Relaxed structures: AgGa7

One point defect at a time was put into AgGa7: Ag-on-Ga antisite (next to 2 Ag and 10 Ga); Ag vacancy; C interstitial. The perfect cell has 32 atoms. Its lattice was held, and the atoms relaxed.

A neutral Ag-on-Ga antisite (next to 2 Ag and 10 Ga) in AgGa7 (Fm-3m), 32-atom cell, relaxed in PBEsol:
{"group": "Cmmm", "cell": {"a": 11.634, "b": 11.634, "c": 8.227}, "sites": [["Ag", "2b", 0, 0.5, 0], ["Ag", "4g", 0.2464, 0, 0], ["Ag", "4j", 0, 0.256, 0.5], ["Ga", "2a", 0, 0, 0], ["Ga", "2c", 0, 0.5, 0.5], ["Ga", "2d", 0, 0, 0.5], ["Ga", "4e", 0.25, 0.25, 0], ["Ga", "4f", 0.25, 0.25, 0.5], ["Ga", "4h", 0.2479, 0, 0.5], ["Ga", "4i", 0, 0.2535, 0], ["Ga", "16r", 0.1238, 0.1275, 0.25], ["Ga", "16r", 0.1257, 0.3776, 0.2469]]}

A neutral Ag vacancy in AgGa7 (Fm-3m), 32-atom cell, relaxed in PBEsol:
{"group": "Pm-3m", "cell": {"a": 8.227}, "sites": [["Ag", "3c", 0, 0.5, 0.5], ["Ga", "1b", 0.5, 0.5, 0.5], ["Ga", "3d", 0, 0, 0.5], ["Ga", "12i", 0, 0.2452, 0.2452], ["Ga", "12j", 0.2508, 0.2508, 0.5]]}

A neutral C interstitial in AgGa7 (Fm-3m), 32-atom cell, relaxed in PBEsol:
33
Lattice="0 -8.2267 0 0 0 8.2267 -8.2267 0 0" pbc="T T T"
Ga -2.033 -6.11 0.032
Ga -6.109 -6.032 0.028
Ga -8.182 -4.15 0.005
Ga -2.052 -1.955 0.003
Ga -3.974 -8.075 0.139
Ga -6.167 -8.212 2.015
Ga -8.187 -6.231 2.032
Ga -2.125 -4.102 1.988
Ga 0 -2.132 2.031
Ga -4.081 -6.11 2.08
Ga -6.146 -4.057 2.059
Ga -4.11 -1.955 2.062
Ga -1.897 -0.01 2.216
Ga -6.1 -6.107 3.948
Ag -0.108 -4.241 4.005
Ag -4.122 -8.199 4.082
Ga -6.151 -2.133 4.089
Ga -2.083 -2.132 4.114
Ga -2.082 -6.231 4.153
Ga -4.109 -4.15 4.158
Ga -8.184 -0.313 4.156
C -7.126 -7.232 5.214
Ga -6.251 -4.1 6.089
Ga -4.15 -1.951 6.089
Ga -2.099 -8.212 6.173
Ga -0.165 -6.107 6.24
Ga -4.085 -6.032 6.231
Ga -2.054 -4.057 6.194
Ga -0.025 -2.133 6.189
Ga -5.907 -8.182 6.433
Ag -4.207 -3.819 8.133
Ag -0.031 -8.199 8.218
Ga -6.251 -1.951 8.19
